Computed properties of Sc3NiAl3Si2 (P-62m)

The starting structure is a calculated one from the Open Quantum Materials Database.

How was it computed?
Structure relaxed by r2SCAN in our DFT code. Relaxed separately: PBEsol (our DFT code).

Computing times, on virtual CPUs of a shared AMD EPYC server
Method | k-points | One run
r2SCAN (our DFT code) | 6×6×8 | 52 s on 1 CPU
PBEsol (our DFT code) | 6×6×8 | 35 s on 1 CPU
rSCAN (GPAW) | 6×6×8 | not given
HSE06 (our DFT code) | 6×6×8 | 1.8 min on 4 CPUs
PBEsol+DMFT (w2dynamics) | 10×8×8 | not given
One run is the wall time to compute the 9-atom cell from scratch, at fixed geometry with those k-points, plus any analysis of its bands, orbitals and charges, which differs between methods. DMFT's k-points and times are for primitive cells, which can have fewer atoms, and one run covers its bands and all the iterations of its loop.

The properties listed below are for a state with no moment on Ni. The resistivity is only the part that phonons cause in a perfect, ordered crystal, by the Boltzmann equation with harmonic phonons and no thermal expansion. In tests, half of 74 compounds measured 1.1 to 2 times r2SCAN's value, or 1.2 to 2.1 times PBEsol's, in part from their defects. A quarter measured more, carbides often several times as much, and a few about a third less than was computed. The mean over directions is the inverse of the mean conductivity, and is near a polycrystal's value.

Where are the atoms?
The crystal is hexagonal (P-62m). Its primitive cell in JSON:
{"lattice_angstrom": [[6.5653, 0.0, 0.0], [-3.2827, 5.6857, 0.0], [0.0, 0.0, 3.96]], "species": ["Al", "Al", "Al", "Si", "Si", "Sc", "Sc", "Sc", "Ni"], "fractional": [[0.0, 0.237, 0.5], [0.237, 0.0, 0.5], [0.763, 0.763, 0.5], [0.6667, 0.3333, 0.5], [0.3333, 0.6667, 0.5], [0.0, 0.5905, 0.0], [0.5905, 0.0, 0.0], [0.4095, 0.4095, 0.0], [0.0, 0.0, 0.0]]}

What does the calculation predict?
Method | Formation energy (eV/atom) | Volume per atom (Å³) | Resistivity from phonons at 300 K (mean over directions), in μΩ cm | Bulk modulus (GPa)
r2SCAN | −0.785 | 16.42 | 29.4 | n/a
PBEsol | −0.777 | 16.15 | 29.2 | 114

It has no band gap in r2SCAN. It has none in HSE06 either. Dynamical mean-field theory (PBEsol+DMFT in w2dynamics; U = 8.5 eV and J = 0.93 eV on Ni d) describes the paramagnet at 600 K. Such results depend on U and J. The paramagnet is a Fermi liquid. It has a mass enhancement of 1.0 and no large unscreened d moment.

What is known of its stability?
At 0 K, r2SCAN finds no imaginary vibration in a supercell of 108 atoms.